Relaxed structures: Mn2Pd6Ag

Films of Mn2Pd6Ag were cut with (001) or (100) faces. Each has the bulk's composition, and bare surfaces. Indices refer to the conventional cell of the ordered crystal (C2/m). The in-plane lattice was held at the bulk's, and all atoms relaxed.

The (001) surface of Mn2Pd6Ag (C2/m), 7.8 Å film, spin-polarized, not the ground state, relaxed in r2SCAN:
9
Lattice="4.0046 0 0 -2.0023 4.3098 0 0 0 19.9657" pbc="T T F"
Pd 0 4.207 6.594
Pd 0 1.626 7.324
Mn 2.002 3.338 8.109
Pd 2.002 0.753 9.115
Ag 0 2.414 9.983
Pd 2.002 4.075 10.851
Mn 2.002 1.49 11.857
Pd 0 3.202 12.641
Pd 0 0.62 13.372

The (001) surface of Mn2Pd6Ag (C2/m), 7.8 Å film, spin-polarized, not the ground state, relaxed in PBEsol:
9
Lattice="3.9404 0 0 -1.9702 4.2827 0 0 0 19.9657" pbc="T T F"
Pd 0 4.131 6.638
Pd 0 1.576 7.363
Mn 1.97 3.29 8.143
Pd 1.97 0.734 9.125
Ag 0 2.398 9.983
Pd 1.97 4.063 10.841
Mn 1.97 1.507 11.823
Pd 0 3.221 12.603
Pd 0 0.666 13.328
